Relaxed structures: Ga4P3As

In Ga4P3As, a fraction x of the Ga atoms was replaced by Al. Every composition used one cell of 8 atoms with 4 of these sites, and the atoms and the lattice relaxed.

Ga4P3As (Amm2), relaxed in PBE (GPAW):
{"group": "Amm2", "cell": {"a": 3.959, "b": 7.919, "c": 11.195}, "sites": [["As", "2b", 0.5, 0, 0.3748], ["Ga", "2a", 0, 0, 0.5046], ["Ga", "2a", 0, 0, 0.9997], ["Ga", "4e", 0.5, 0.2453, 0.7479], ["P", "2b", 0.5, 0, 0.875], ["P", "4d", 0, 0.2498, 0.125]]}

AlGa3P3As (Amm2), relaxed in PBEsol (VASP):
{"group": "Amm2", "cell": {"a": 3.89, "b": 7.781, "c": 10.996}, "sites": [["Al", "2a", 0, 0, 0.9994], ["As", "2b", 0.5, 0, 0.3749], ["Ga", "2a", 0, 0, 0.5052], ["Ga", "4e", 0.5, 0.2448, 0.7478], ["P", "2b", 0.5, 0, 0.8748], ["P", "4d", 0, 0.2499, 0.1251]]}

AlGa3P3As (Amm2), relaxed in PBE (GPAW):
{"group": "Amm2", "cell": {"a": 3.954, "b": 7.907, "c": 11.175}, "sites": [["Al", "2a", 0, 0, 0.9994], ["As", "2b", 0.5, 0, 0.3749], ["Ga", "2a", 0, 0, 0.5048], ["Ga", "4e", 0.5, 0.245, 0.7479], ["P", "2b", 0.5, 0, 0.8765], ["P", "4d", 0, 0.2483, 0.1243]]}

Al2Ga2P3As (Amm2), relaxed in MS2 (VASP):
{"group": "Amm2", "cell": {"a": 3.897, "b": 7.785, "c": 11.012}, "sites": [["Al", "2a", 0, 0, 0.0007], ["Al", "2a", 0, 0, 0.504], ["As", "2b", 0.5, 0, 0.3738], ["Ga", "4e", 0.5, 0.2434, 0.7475], ["P", "2b", 0.5, 0, 0.8762], ["P", "4d", 0, 0.2494, 0.6251]]}

Al3GaP3As (Amm2), relaxed in PBEsol (VASP):
{"group": "Amm2", "cell": {"a": 3.902, "b": 7.802, "c": 11.026}, "sites": [["Al", "2a", 0, 0, 0.9999], ["Al", "4e", 0.5, 0.2441, 0.7477], ["As", "2b", 0.5, 0, 0.3743], ["Ga", "2a", 0, 0, 0.5045], ["P", "2b", 0.5, 0, 0.8757], ["P", "4d", 0, 0.25, 0.1251]]}

Al3GaP3As (Amm2), relaxed in PBE (GPAW):
{"group": "Amm2", "cell": {"a": 3.941, "b": 7.888, "c": 11.141}, "sites": [["Al", "2a", 0, 0, 0.9999], ["Al", "4e", 0.5, 0.244, 0.7477], ["As", "2b", 0.5, 0, 0.373], ["Ga", "2a", 0, 0, 0.5043], ["P", "2b", 0.5, 0, 0.8756], ["P", "4d", 0, 0.2484, 0.1259]]}

Al4P3As (Amm2), relaxed in MS2 (VASP):
{"group": "Amm2", "cell": {"a": 3.902, "b": 7.805, "c": 11.037}, "sites": [["Al", "2a", 0, 0, 0.505], ["Al", "2a", 0, 0, 0.9994], ["Al", "4e", 0.5, 0.2454, 0.7478], ["As", "2b", 0.5, 0, 0.375], ["P", "2b", 0.5, 0, 0.8749], ["P", "4d", 0, 0.2493, 0.125]]}
